Crystal record: Ca6Cu6As3PSb2 (P-6)

Ca6Cu6As3PSb2 was derived from Ca3Ag3As2Sb (P-62m) by replacing Ag by Cu, then replacing 25% of the As by P in an ordered pattern.

r2SCAN: meta-GGA DFT (VASP), gave the structure
HSE06: hybrid DFT (VASP), at the r2SCAN geometry
PBEsol: plane-wave DFT (VASP), relaxed for itself
PET-OMAD-S: machine-learned potential, relaxed for itself

Computing times, on virtual CPUs of a shared Intel Xeon server
Method | k-points | One run
r2SCAN (VASP) | 4×4×3 | not given
r2SCAN (GPAW) | 4×4×3 | 6.6 min on 8 CPUs
PBEsol (VASP) | 4×4×3 | not given
HSE06 (VASP) | 2×2×2 | not given
PET-OMAD-S | n/a | under 1 s on 1 CPU
One run is the wall time to compute the 18-atom cell from scratch, at fixed geometry with those k-points, plus any analysis of its bands, orbitals and charges, which differs between methods.

Spin-orbit coupling is left out of the properties listed below, though the crystal holds Sb. The formation energy's elemental references include orthorhombic P.

data_Ca6Cu6As3PSb2
_symmetry_space_group_name_H-M 'P-6'
_symmetry_Int_Tables_number 174
_cell_length_a 6.906
_cell_length_b 6.906
_cell_length_c 8.54
_cell_angle_alpha 90
_cell_angle_beta 90
_cell_angle_gamma 120
loop_
_atom_site_label
_atom_site_fract_x
_atom_site_fract_y
_atom_site_fract_z
Ca1 0.0015 0.441 0.249
P1 0.3333 0.6667 0
As1 0.3333 0.6667 0.5
As2 0.6667 0.3333 0
As3 0.6667 0.3333 0.5
Cu1 0.2549 0.271 0
Cu2 0.2442 0.243 0.5
Sb1 0 0 0.2437

Band gap (eV): r2SCAN gives 0.00, HSE06 gives 0.30, PBEsol gives 0.00
Formation energy (eV/atom): r2SCAN gives −0.811, PBEsol gives −0.728, PET-OMAD-S gives −0.734
Volume per atom (Å³): r2SCAN gives 19.59, PBEsol gives 18.92, PET-OMAD-S gives 18.91
Bulk modulus (GPa): PET-OMAD-S gives 70

It has no band gap in r2SCAN.

At 0 K, PET-OMAD-S finds no imaginary vibration in a supercell of 72 atoms.